Triclinic Mn2As3P5 from first principles

Mn2As3P5 was derived from MnP4 (P-1) by replacing 37.5% of the P by As in an ordered pattern.

How was it computed?
r2SCAN: meta-GGA DFT, gave the structure
HSE06: hybrid DFT, relaxed for itself
PBEsol: plane-wave DFT, relaxed for itself
SevenNet-l3i5: machine-learned potential, relaxed for itself

Computing times, on virtual CPUs of a shared AMD EPYC server
Method | k-points | One run
r2SCAN | 8×6×7 | 4.2 min on 1 CPU
PBEsol | 8×6×7 | 2.8 min on 1 CPU
HSE06 | 3×3×3 | 95 s on 1 CPU
SevenNet-l3i5 | n/a | under 1 s on 1 CPU
PBEsol+DMFT (w2dynamics) | 8×6×6 | not given
One run is the wall time to compute the 10-atom cell from scratch, at fixed geometry with those k-points, plus any analysis of its bands, orbitals and charges, which differs between methods. Semilocal runs correct the energies, forces and stresses of HSE06 for a coarse k-mesh, and a single run's time leaves them out. DMFT's k-points and times are for primitive cells, which can have fewer atoms, and one run covers its bands and all the iterations of its loop.

The properties listed below are for a state with no moment on Mn. The formation energy's elemental references include antiferromagnetic fcc Mn and orthorhombic P. The HSE06 k-mesh is coarse, which can put its gap about 0.05 eV off.

Where are the atoms?
The crystal is triclinic (P1). Its primitive cell in POSCAR format:
Mn2As3P5
1.0
-5.2562 0.0171 -0.0269
0.441 -2.1792 5.5563
2.6164 5.3918 0.0125
As P Mn
3 5 2
Direct
0.0559 0.1984 0.5091
0.252 0.8332 0.1195
0.7497 0.1678 0.8786
0.9383 0.7935 0.487
0.3042 0.6489 0.4304
0.6837 0.3559 0.5695
0.3984 0.3116 0.9646
0.6149 0.6903 0.0485
0.2225 0.2338 0.2154
0.7804 0.7667 0.7775

What does the calculation predict?
Property | r2SCAN | HSE06 | PBEsol | SevenNet-l3i5
Band gap (eV) | 0.26 | 1.16 | 0.08 | n/a
Formation energy (eV/atom) | −0.186 | 0.018 | −0.293 | −0.274
Volume per atom (Å³) | 15.76 | 15.50 | 15.40 | 16.17
Bulk modulus (GPa) | n/a | n/a | n/a | 102
Harmonic-mean electron mass (m_e) | n/a | 0.578 | n/a | n/a
Harmonic-mean hole mass (m_e) | n/a | 1.35 | n/a | n/a

Dynamical mean-field theory (PBEsol+DMFT in w2dynamics; U = 6 eV and J = 0.76 eV on Mn d; a static U of 2 eV on As p and 2 eV on P p) describes the paramagnet at 600 K. Such results depend on U and J, and some true Mott insulators stay metals. The paramagnet is a Fermi liquid. It has a mass enhancement of 1.2 and no large unscreened d moment.

What is known of its stability?
At 0 K, r2SCAN finds no imaginary vibration at the zone centre. Its r2SCAN energy of mixing from MnP4 and MnAs4 in the P-1 structure is +56 meV/atom.